Relaxed structures: InSi2VO8

One point defect at a time was put into InSi2VO8: Si vacancy (site 1 of 2); V-on-Si antisite (site 1 of 2). The perfect cell has 36 atoms. Its lattice was held, and the atoms relaxed.

InSi2VO8 (I-4m2), relaxed in PBE (VASP):
{"group": "I-4m2", "cell": {"a": 6.478, "c": 5.986}, "sites": [["In", "2a", 0, 0, 0], ["O", "8i", 0, 0.2, 0.6726], ["O", "8i", 0, 0.3226, 0.0564], ["Si", "2b", 0, 0, 0.5], ["Si", "2c", 0, 0.5, 0.25], ["V", "2d", 0, 0.5, 0.75]]}

A neutral Si vacancy (site 1 of 2) in InSi2VO8 (I-4m2), 36-atom cell, spin-polarized, relaxed in PBE (VASP):
{"group": "C2", "cell": {"a": 9.161, "b": 9.161, "c": 10.08, "beta": 117.03}, "sites": [["In", "2a", 0, 0.6697, 0], ["In", "4c", 0.1667, 0.1619, 0.3303], ["O", "4c", 0.0119, 0.3188, 0.7025], ["O", "4c", 0.0246, 0.7659, 0.2199], ["O", "4c", 0.042, 0.0574, 0.8719], ["O", "4c", 0.0453, 0.9939, 0.3895], ["O", "4c", 0.1172, 0.5136, 0.9354], ["O", "4c", 0.123, 0.5633, 0.4454], ["O", "4c", 0.1496, 0.8116, 0.6338], ["O", "4c", 0.1725, 0.2653, 0.548], ["O", "4c", 0.1834, 0.3228, 0.0839], ["O", "4c", 0.1838, 0.8257, 0.046], ["O", "4c", 0.191, 0.4999, 0.7026], ["O", "4c", 0.2296, 0.5669, 0.2278], ["Si", "2b", 0, 0.8951, 0.5], ["Si", "4c", 0.1606, 0.4123, 0.8278], ["Si", "4c", 0.1749, 0.661, 0.3354], ["V", "2b", 0, 0.4107, 0.5], ["V", "4c", 0.1243, 0.9327, 0.8069]]}

A neutral V-on-Si antisite (site 1 of 2) in InSi2VO8 (I-4m2), 36-atom cell, spin-polarized, relaxed in PBE (VASP):
{"group": "I-4m2", "cell": {"a": 6.478, "c": 17.959}, "sites": [["In", "2a", 0, 0, 0], ["In", "4e", 0, 0, 0.3286], ["O", "8i", 0, 0.1999, 0.8903], ["O", "8i", 0, 0.2, 0.2237], ["O", "8i", 0, 0.2096, 0.5583], ["O", "8i", 0, 0.3208, 0.353], ["O", "8i", 0, 0.3219, 0.0189], ["O", "8i", 0, 0.3222, 0.6858], ["Si", "2d", 0, 0.5, 0.75], ["Si", "4e", 0, 0, 0.1659], ["Si", "4f", 0, 0.5, 0.0829], ["V", "2b", 0, 0, 0.5], ["V", "2c", 0, 0.5, 0.25], ["V", "4f", 0, 0.5, 0.5864]]}
